Tetragonal Cu2CoPbSe4 from first principles

Cu2CoPbSe4 was derived from Cu2CoSnSe4 (I-42m) by replacing Sn by Pb.

We optimised the atoms and lattice with plane-wave r2SCAN in VASP, keeping the symmetry. We then ran revTPSS (VASP) on the result. For comparison we relaxed it with PBEsol (Quantum ESPRESSO) and the machine-learned potential PET-OMat-S.

Computing times, on virtual CPUs of a shared Intel Xeon server
Method | k-points | One run
r2SCAN (VASP) | 9×9×9 | not given
r2SCAN (GPAW) | 9×9×9 | 16 min on 8 CPUs
PBEsol (Quantum ESPRESSO) | 9×9×9 | not given
revTPSS (VASP) | 9×9×9 | not given
HSEsol (VASP) | 5×5×5 | not given
PET-OMat-S | n/a | under 1 s on 1 CPU
One run is the wall time to compute the 8-atom cell from scratch, at fixed geometry with those k-points, plus any analysis of its bands, orbitals and charges, which differs between methods.

r2SCAN tends to overstate a metal's moments. The density of states is a broadened average over interpolated bands, and can be 20% or more from the value at the Fermi level itself. The spins were started parallel, and another order may lie lower.

The crystal is tetragonal (I-42m). Its primitive cell in extended XYZ format, in Å:
8
Lattice="-2.8882 2.8882 5.5935 2.8882 -2.8882 5.5935 2.8882 2.8882 -5.5935" pbc="T T T"
Co 0 0 0
Cu 2.888 0 2.797
Cu 0 2.888 2.797
Se 1.618 1.618 7.139
Se 1.271 1.271 1.546
Se -1.618 1.618 4.048
Se 1.618 -1.618 4.048
Pb 0 0 5.594

Property | r2SCAN | PBEsol | PET-OMat-S | revTPSS
Formation energy (eV/atom) | −0.313 | −0.152 | −0.197 | n/a
Spin moment per atom (μB) | 0.32 | 0.26 | n/a | 0.30
Volume per atom (Å³) | 23.33 | 22.39 | 23.64 | n/a
Bulk modulus (GPa) | n/a | n/a | 55 | n/a
Density of states at E_F (states/eV per atom) | 0.33 | 0.65 | n/a | 0.40

It has no band gap in r2SCAN, and the states at the Fermi level are mainly Se p and Cu d.

At 0 K, PET-OMat-S finds no imaginary vibration in a supercell of 64 atoms.